Relaxed structures: CaCo2P2

One point defect at a time was put into CaCo2P2: P vacancy; Co-on-P antisite; Ca vacancy. The perfect cell has 25 atoms. Its lattice was held, and the atoms relaxed.

A neutral P vacancy in CaCo2P2 (I4/mmm), 25-atom cell, spin-polarized, relaxed in PBE (VASP):
{"group": "I4", "cell": {"a": 8.617, "c": 9.574}, "sites": [["Ca", "2a", 0, 0, 0.6032], ["Ca", "8c", 0.0963, 0.7086, 0.0977], ["Co", "4b", 0, 0.5, 0.3501], ["Co", "8c", 0.0999, 0.2006, 0.3546], ["Co", "8c", 0.1048, 0.2111, 0.8411], ["P", "2a", 0, 0, 0.2366], ["P", "8c", 0.1001, 0.7015, 0.7352], ["P", "8c", 0.1008, 0.6987, 0.4693]]}

A neutral Co-on-P antisite in CaCo2P2 (I4/mmm), 25-atom cell, spin-polarized, relaxed in PBE (VASP):
{"group": "I4", "cell": {"a": 8.617, "c": 9.574}, "sites": [["Ca", "2a", 0, 0, 0.6024], ["Ca", "8c", 0.0996, 0.6994, 0.0979], ["Co", "2a", 0, 0, 0.997], ["Co", "4b", 0, 0.5, 0.3497], ["Co", "8c", 0.0989, 0.1979, 0.3498], ["Co", "8c", 0.1015, 0.2038, 0.8469], ["P", "2a", 0, 0, 0.2204], ["P", "8c", 0.1004, 0.7004, 0.4657], ["P", "8c", 0.1007, 0.701, 0.735]]}

A neutral Ca vacancy in CaCo2P2 (I4/mmm), 25-atom cell, spin-polarized, relaxed in PBE (VASP):
{"group": "I4/m", "cell": {"a": 8.617, "c": 9.574}, "sites": [["Ca", "8h", 0.1021, 0.6981, 0.5], ["Co", "4d", 0, 0.5, 0.25], ["Co", "16i", 0.0998, 0.2, 0.2505], ["P", "4e", 0, 0, 0.3683], ["P", "16i", 0.0996, 0.702, 0.1319]]}
